Relaxed structures: Mn3InC

In Mn3InC, the spins of the Mn atoms were started parallel, alternating in sign from one plane of Mn to the next, or absent. Indices refer to the conventional cell of the ordered crystal (Pm-3m). The atoms, the lattice and the sizes of the moments relaxed in each state.

Mn3InC (Pm-3m), no spin, relaxed in PBEsol (VASP):
{"group": "Pm-3m", "cell": {"a": 3.833}, "sites": [["C", "1b", 0.5, 0.5, 0.5], ["In", "1a", 0, 0, 0], ["Mn", "3c", 0, 0.5, 0.5]]}
